CaB2C2 (Pnnm)

This crystal was derived from MgB2C2 (Pnnm) by replacing Mg by Ca.

Structure relaxed by HSE06 in the program VASP. Also run on that structure: r2SCAN+rVV10 (VASP). Relaxed separately: r2SCAN (VASP) and the machine-learned potential PET-OMAD-S.

Computing times, on virtual CPUs of a shared Intel Xeon server
Method | k-points | One run
HSE06 (VASP) | 4×3×6 | 6.4 min on 16 CPUs
r2SCAN (VASP) | 7×5×12 | 3.9 min on 1 CPU
r2SCAN+rVV10 (VASP) | 7×5×12 | 6.1 min on 1 CPU
HLE17 (VASP) | 7×5×12 | 8.9 min on 1 CPU
PET-OMAD-S | n/a | under 1 s on 1 CPU
One run is the wall time to compute the 10-atom cell from scratch, at fixed geometry with those k-points, plus any analysis of its bands, orbitals and charges, which differs between methods. Semilocal runs correct the energies, forces and stresses of HSE06 (VASP) for a coarse k-mesh, and a single run's time leaves them out.

The formation energy's elemental references include diamond-cubic C. The HSE06 k-mesh is coarse, which can put its gap about 0.05 eV off.

{"space_group": "Pnnm (No. 58)", "abc_angstrom": [4.619, 8.43, 2.819], "angles": [90, 90, 90], "sites": [["B", "4g", 0.3989, 0.2342, 0], ["C", "4g", 0.2681, 0.7272, 0], ["Ca", "2a", 0, 0, 0]]}

Property | Method and value
Band gap (eV) | HSE06 gives 0.85, r2SCAN gives 0.18, r2SCAN+rVV10 gives 0.15
Formation energy (eV/atom) | HSE06 gives −0.247, r2SCAN gives −0.341, PET-OMAD-S gives −0.245
Volume per atom (Å³) | HSE06 gives 10.98, r2SCAN gives 11.01, PET-OMAD-S gives 10.83
Bulk modulus (GPa) | PET-OMAD-S gives 116
Shear modulus (GPa) | PET-OMAD-S gives 102
Debye temperature from elasticity (K) | PET-OMAD-S gives 921
Highest phonon at Γ (cm⁻¹) | PET-OMAD-S gives 1063

In HSE06 the valence edge is mainly C p and B p; the conduction edge is mainly Ca d and B p.

A sample of this composition has been made, with a cell that fits I4/mcm (Albert et al., 1999).

At 0 K, PBEsol in the program VASP finds no imaginary vibration at the zone centre.